Relaxed structures: Mo2S3Te

One point defect at a time was put into Mo2S3Te: S vacancy (site 3 of 3); Mo-on-Te antisite; Mo vacancy (next to 3 S and 3 Te). The perfect cell has 24 atoms. Its lattice was held, and the atoms relaxed.

Mo2S3Te (P3m1), relaxed in rev-vdW-DF2 (VASP):
{"group": "P3m1", "cell": {"a": 3.255, "c": 12.743}, "sites": [["Mo", "1a", 0, 0, 0.7571], ["Mo", "1c", "2/3", "1/3", 0.2311], ["S", "1a", 0, 0, 0.1128], ["S", "1c", "2/3", "1/3", 0.6363], ["S", "1c", "2/3", "1/3", 0.8782], ["Te", "1a", 0, 0, 0.3845]]}

A neutral S vacancy (site 3 of 3) in Mo2S3Te (P3m1), 24-atom cell, spin-polarized, relaxed in rev-vdW-DF2 (VASP):
{"group": "P3m1", "cell": {"a": 6.51, "c": 12.743}, "sites": [["Mo", "1a", 0, 0, 0.2298], ["Mo", "1c", "2/3", "1/3", 0.7572], ["Mo", "3d", 0.0001, 0.5001, 0.2299], ["Mo", "3d", 0.1664, 0.3328, 0.7583], ["S", "1a", 0, 0, 0.6416], ["S", "1c", "2/3", "1/3", 0.1118], ["S", "3d", 0.0057, 0.5029, 0.6371], ["S", "3d", 0.1667, 0.3335, 0.1118], ["S", "3d", 0.5014, 0.0029, 0.878], ["Te", "1c", "2/3", "1/3", 0.3834], ["Te", "3d", 0.1666, 0.3332, 0.3836]]}

A neutral Mo-on-Te antisite in Mo2S3Te (P3m1), 24-atom cell, spin-polarized, relaxed in rev-vdW-DF2 (VASP):
{"group": "P3m1", "cell": {"a": 6.51, "c": 12.743}, "sites": [["Mo", "1a", 0, 0, 0.3823], ["Mo", "1a", 0, 0, 0.7575], ["Mo", "1b", "1/3", "2/3", 0.2323], ["Mo", "3d", 0.0002, 0.5001, 0.7555], ["Mo", "3d", 0.3189, 0.1595, 0.2314], ["S", "1a", 0, 0, 0.1075], ["S", "1b", "1/3", "2/3", 0.6351], ["S", "1b", "1/3", "2/3", 0.8768], ["S", "3d", 0.001, 0.5005, 0.1153], ["S", "3d", 0.33, 0.165, 0.6352], ["S", "3d", 0.3348, 0.1674, 0.8772], ["Te", "3d", 0.0018, 0.5009, 0.3883]]}

A neutral Mo vacancy (next to 3 S and 3 Te) in Mo2S3Te (P3m1), 24-atom cell, spin-polarized, relaxed in rev-vdW-DF2 (VASP):
{"group": "P3m1", "cell": {"a": 6.51, "c": 12.743}, "sites": [["Mo", "1c", "2/3", "1/3", 0.7605], ["Mo", "3d", 0.0113, 0.5056, 0.2205], ["Mo", "3d", 0.1667, 0.3335, 0.7594], ["S", "1a", 0, 0, 0.6386], ["S", "1a", 0, 0, 0.8801], ["S", "1c", "2/3", "1/3", 0.1092], ["S", "3d", 0.0013, 0.5006, 0.8808], ["S", "3d", 0.1576, 0.3152, 0.1168], ["S", "3d", 0.5006, 0.0013, 0.6388], ["Te", "1c", "2/3", "1/3", 0.3724], ["Te", "3d", 0.1645, 0.329, 0.3862]]}
